Relaxed structures: HfZrN2

In HfZrN2, one N atom in 16 (next to 1 Hf and 5 Zr) was replaced by O or P. All runs used one cell of 32 atoms, in which the atoms and the lattice relaxed.

O substituting for N (next to 1 Hf and 5 Zr) in HfZrN2 (P4/nmm), 1 in 16, relaxed in PBEsol (VASP):
{"group": "I4mm", "cell": {"a": 6.396, "c": 18.096}, "sites": [["Hf", "2a", 0, 0, 0.1906], ["Hf", "2a", 0, 0, 0.6881], ["Hf", "4b", 0, 0.5, 0.1865], ["Hf", "8c", 0.2495, 0.2495, 0.813], ["N", "2a", 0, 0, 0.3106], ["N", "2a", 0, 0, 0.5638], ["N", "2a", 0, 0, 0.8114], ["N", "4b", 0, 0.5, 0.0641], ["N", "4b", 0, 0.5, 0.3109], ["N", "8c", 0.2489, 0.2489, 0.1889], ["N", "8c", 0.2495, 0.2495, 0.9359], ["O", "2a", 0, 0, 0.065], ["Zr", "2a", 0, 0, 0.437], ["Zr", "2a", 0, 0, 0.9345], ["Zr", "4b", 0, 0.5, 0.4387], ["Zr", "8c", 0.2436, 0.2436, 0.5618]]}

P substituting for N (next to 1 Hf and 5 Zr) in HfZrN2 (P4/nmm), 1 in 16, relaxed in PBEsol (VASP):
{"group": "I4mm", "cell": {"a": 6.468, "c": 18.284}, "sites": [["Hf", "2a", 0, 0, 0.1951], ["Hf", "2a", 0, 0, 0.6889], ["Hf", "4b", 0, 0.5, 0.1868], ["Hf", "8c", 0.2499, 0.2499, 0.8131], ["N", "2a", 0, 0, 0.3138], ["N", "2a", 0, 0, 0.5649], ["N", "2a", 0, 0, 0.8084], ["N", "4b", 0, 0.5, 0.0644], ["N", "4b", 0, 0.5, 0.3108], ["N", "8c", 0.2483, 0.2483, 0.6902], ["N", "8c", 0.2485, 0.2485, 0.4347], ["P", "2a", 0, 0, 0.0632], ["Zr", "2a", 0, 0, 0.4365], ["Zr", "2a", 0, 0, 0.9301], ["Zr", "4b", 0, 0.5, 0.4384], ["Zr", "8c", 0.237, 0.237, 0.5616]]}
